Relaxed structures: In2Al2As3Sb

In In2Al2As3Sb, every As atom was replaced by N or P. Each began in the structure of In2Al2As3Sb, and the atoms and the lattice relaxed within its symmetry.

In2Al2As3Sb (Cm), relaxed in PBEsol:
{"group": "Cm", "cell": {"a": 13.974, "b": 4.246, "c": 7.335, "beta": 99.84}, "sites": [["Al", "2a", 0.1878, 0, 0.0663], ["Al", "2a", 0.4298, 0.5, 0.2913], ["As", "2a", 0.0086, 0, 0.0184], ["As", "2a", 0.2477, 0, 0.7676], ["As", "2a", 0.2505, 0.5, 0.229], ["In", "2a", 0.1951, 0.5, 0.5599], ["In", "2a", 0.4384, 0, 0.8322], ["Sb", "2a", 0.4922, 0, 0.4854]]}

In2Al2N3Sb (Cm), unstable to distortion according to a learned potential, relaxed in r2SCAN:
{"group": "Cm", "cell": {"a": 10.962, "b": 3.362, "c": 7.504, "beta": 94.52}, "sites": [["Al", "2a", 0.1888, 0, 0.0524], ["Al", "2a", 0.4056, 0.5, 0.2105], ["In", "2a", 0.2251, 0.5, 0.634], ["In", "2a", 0.4445, 0, 0.8701], ["N", "2a", 0.0131, 0, 0.0311], ["N", "2a", 0.2456, 0.5, 0.1455], ["N", "2a", 0.2482, 0, 0.8174], ["Sb", "2a", 0.4791, 0, 0.4889]]}

In2Al2N3Sb (Cm), unstable to distortion according to a learned potential, relaxed in PBEsol:
{"group": "Cm", "cell": {"a": 10.989, "b": 3.354, "c": 7.377, "beta": 93.74}, "sites": [["Al", "2a", 0.1863, 0, 0.0535], ["Al", "2a", 0.4019, 0.5, 0.2138], ["In", "2a", 0.2309, 0.5, 0.6277], ["In", "2a", 0.4439, 0, 0.869], ["N", "2a", 0.0112, 0, 0.0312], ["N", "2a", 0.2417, 0.5, 0.1508], ["N", "2a", 0.2486, 0, 0.8155], ["Sb", "2a", 0.4855, 0, 0.4885]]}

In2Al2P3Sb (Cm), relaxed in PBEsol:
{"group": "Cm", "cell": {"a": 13.582, "b": 4.133, "c": 7.148, "beta": 99.66}, "sites": [["Al", "2a", 0.187, 0, 0.066], ["Al", "2a", 0.4266, 0.5, 0.2824], ["In", "2a", 0.1997, 0.5, 0.5622], ["In", "2a", 0.438, 0, 0.8388], ["P", "2a", 0.0089, 0, 0.0184], ["P", "2a", 0.2484, 0, 0.7706], ["P", "2a", 0.249, 0.5, 0.2262], ["Sb", "2a", 0.4923, 0, 0.4853]]}

In2Al2P3Sb (Cm), held on the lattice of In2Al2As3Sb, relaxed in r2SCAN:
{"group": "Cm", "cell": {"a": 14.009, "b": 4.255, "c": 7.364, "beta": 99.78}, "sites": [["Al", "2a", 0.187, 0, 0.0652], ["Al", "2a", 0.4273, 0.5, 0.282], ["In", "2a", 0.1982, 0.5, 0.5637], ["In", "2a", 0.438, 0, 0.8373], ["P", "2a", 0.0085, 0, 0.0186], ["P", "2a", 0.2489, 0, 0.772], ["P", "2a", 0.2503, 0.5, 0.2275], ["Sb", "2a", 0.4917, 0, 0.4837]]}

In2Al2P3Sb (Cm), held on the lattice of In2Al2As3Sb, relaxed in PBEsol:
{"group": "Cm", "cell": {"a": 13.974, "b": 4.246, "c": 7.335, "beta": 99.84}, "sites": [["Al", "2a", 0.1871, 0, 0.0654], ["Al", "2a", 0.4271, 0.5, 0.282], ["In", "2a", 0.1985, 0.5, 0.5636], ["In", "2a", 0.438, 0, 0.8377], ["P", "2a", 0.0084, 0, 0.018], ["P", "2a", 0.2491, 0, 0.7712], ["P", "2a", 0.25, 0.5, 0.2278], ["Sb", "2a", 0.4919, 0, 0.4842]]}
